Orthorhombic K2AgF4 from first principles

This crystal was built from Li2AgF4 (P2/c) by replacing Li by K.

Method
Structure relaxed by PBE in our DFT code. Relaxed separately: the machine-learned potential SevenNet-0.

Computing times, on virtual CPUs of a shared Intel Xeon (Granite Rapids) server
Method | k-points | One run
PBE (our DFT code) | 6×6×9 | 52 s on 1 CPU
r2SCAN (our DFT code) | 6×6×9 | 39 s on 1 CPU
SevenNet-0 | n/a | under 1 s on 1 CPU
One run is the wall time to compute the 7-atom cell from scratch, at fixed geometry with those k-points, plus any analysis of its bands, orbitals and charges, which differs between methods.

The cell's proportions changed by 29% as it relaxed. A machine-learned potential finds that this structure, once disturbed, distorts and gains at least 84 meV per atom. The density of states is a broadened average over interpolated bands, and can be 20% or more from the value at the Fermi level itself. A review of the runs doubts the density of states, as the average over energy may be far from the value at the Fermi level itself, and can even change the other way.

Structure
data_K2AgF4
_symmetry_space_group_name_H-M 'Cmmm'
_symmetry_Int_Tables_number 65
_cell_length_a 6.331
_cell_length_b 11.421
_cell_length_c 3.822
_cell_angle_alpha 90
_cell_angle_beta 90
_cell_angle_gamma 90
loop_
_atom_site_label
_atom_site_fract_x
_atom_site_fract_y
_atom_site_fract_z
K1 0 0.168 0
F1 0 0.3183 0.5
F2 0.2667 0 0
Ag1 0 0.5 0.5

Properties
Formation energy (eV/atom): PBE gives −1.985, SevenNet-0 gives −2.007
Volume per atom (Å³): PBE gives 19.74, SevenNet-0 gives 19.43
Density of states at E_F (states/eV per atom): PBE gives 0.72

It has no band gap in PBE, and the states at the Fermi level are mainly Ag d and F p. Local-orbital PBEsol in the program SIESTA disagrees on the volume per atom, giving 17.95 Å³.

Stability
At 0 K, SevenNet-0 finds it unstable, with imaginary vibration at the zone centre (down to 138i cm⁻¹).